Relaxed structures: HfPd3

One point defect at a time was put into HfPd3: Hf vacancy (site 1 of 2); Hf vacancy (site 2 of 2); Pd-on-Hf antisite (site 2 of 2). The perfect cell has 32 atoms. Its lattice was held, and the atoms relaxed.

HfPd3 (P63/mmc), relaxed in r2SCAN:
{"group": "P6_3/mmc", "cell": {"a": 5.62, "c": 9.228}, "sites": [["Hf", "2a", 0, 0, 0], ["Hf", "2c", "1/3", "2/3", 0.25], ["Pd", "6g", 0, 0.5, 0], ["Pd", "6h", 0.1691, 0.3382, 0.75]]}

A neutral Hf vacancy (site 1 of 2) in HfPd3 (P63/mmc), 32-atom cell, relaxed in r2SCAN:
{"group": "P-6m2", "cell": {"a": 5.62, "c": 18.456}, "sites": [["Hf", "1f", "2/3", "1/3", 0.5], ["Hf", "2g", 0, 0, 0.1217], ["Hf", "2g", 0, 0, 0.3735], ["Hf", "2h", "1/3", "2/3", 0.241], ["Pd", "3j", 0.1685, 0.337, 0], ["Pd", "3k", 0.1691, 0.3381, 0.5], ["Pd", "6n", 0.0005, 0.5003, 0.3743], ["Pd", "6n", 0.3378, 0.1689, 0.2494], ["Pd", "6n", 0.5012, 0.0023, 0.1232]]}

A neutral Hf vacancy (site 1 of 2) in HfPd3 (P63/mmc), 32-atom cell, relaxed in PBEsol:
{"group": "P-6m2", "cell": {"a": 5.587, "c": 18.327}, "sites": [["Hf", "1f", "2/3", "1/3", 0.5], ["Hf", "2g", 0, 0, 0.1219], ["Hf", "2g", 0, 0, 0.3736], ["Hf", "2h", "1/3", "2/3", 0.2416], ["Pd", "3j", 0.1689, 0.3379, 0], ["Pd", "3k", 0.1694, 0.3387, 0.5], ["Pd", "6n", 0.0005, 0.5003, 0.3743], ["Pd", "6n", 0.3384, 0.1692, 0.2493], ["Pd", "6n", 0.5014, 0.0027, 0.123]]}

A neutral Hf vacancy (site 2 of 2) in HfPd3 (P63/mmc), 32-atom cell, relaxed in r2SCAN:
{"group": "P-3m1", "cell": {"a": 5.62, "c": 18.456}, "sites": [["Hf", "1b", 0, 0, 0.5], ["Hf", "2c", 0, 0, 0.2459], ["Hf", "2d", "1/3", "2/3", 0.3733], ["Hf", "2d", "1/3", "2/3", 0.8788], ["Pd", "3e", 0, 0.5, 0], ["Pd", "3f", 0, 0.5, 0.5], ["Pd", "6i", 0.0002, 0.5001, 0.2489], ["Pd", "6i", 0.167, 0.334, 0.1247], ["Pd", "6i", 0.1691, 0.3383, 0.6255]]}

A neutral Hf vacancy (site 2 of 2) in HfPd3 (P63/mmc), 32-atom cell, relaxed in PBEsol:
{"group": "P-3m1", "cell": {"a": 5.587, "c": 18.327}, "sites": [["Hf", "1b", 0, 0, 0.5], ["Hf", "2c", 0, 0, 0.2459], ["Hf", "2d", "1/3", "2/3", 0.3733], ["Hf", "2d", "1/3", "2/3", 0.8786], ["Pd", "3e", 0, 0.5, 0], ["Pd", "3f", 0, 0.5, 0.5], ["Pd", "6i", 0.0004, 0.5002, 0.2489], ["Pd", "6i", 0.1673, 0.3345, 0.1245], ["Pd", "6i", 0.1694, 0.3388, 0.6256]]}

A neutral Pd-on-Hf antisite (site 2 of 2) in HfPd3 (P63/mmc), 32-atom cell, relaxed in r2SCAN:
{"group": "P-3m1", "cell": {"a": 5.62, "c": 18.456}, "sites": [["Hf", "1b", 0, 0, 0.5], ["Hf", "2c", 0, 0, 0.2477], ["Hf", "2d", "1/3", "2/3", 0.3739], ["Hf", "2d", "1/3", "2/3", 0.8775], ["Pd", "1a", 0, 0, 0], ["Pd", "3e", 0, 0.5, 0], ["Pd", "3f", 0, 0.5, 0.5], ["Pd", "6i", 0, 0.5, 0.2497], ["Pd", "6i", 0.1675, 0.3349, 0.1258], ["Pd", "6i", 0.1691, 0.3382, 0.6251]]}

A neutral Pd-on-Hf antisite (site 2 of 2) in HfPd3 (P63/mmc), 32-atom cell, relaxed in PBEsol:
{"group": "P-3m1", "cell": {"a": 5.587, "c": 18.327}, "sites": [["Hf", "1b", 0, 0, 0.5], ["Hf", "2c", 0, 0, 0.2477], ["Hf", "2d", "1/3", "2/3", 0.374], ["Hf", "2d", "1/3", "2/3", 0.8774], ["Pd", "1a", 0, 0, 0], ["Pd", "3e", 0, 0.5, 0], ["Pd", "3f", 0, 0.5, 0.5], ["Pd", "6i", 0.0002, 0.5001, 0.2496], ["Pd", "6i", 0.1677, 0.3353, 0.1254], ["Pd", "6i", 0.1694, 0.3388, 0.6252]]}
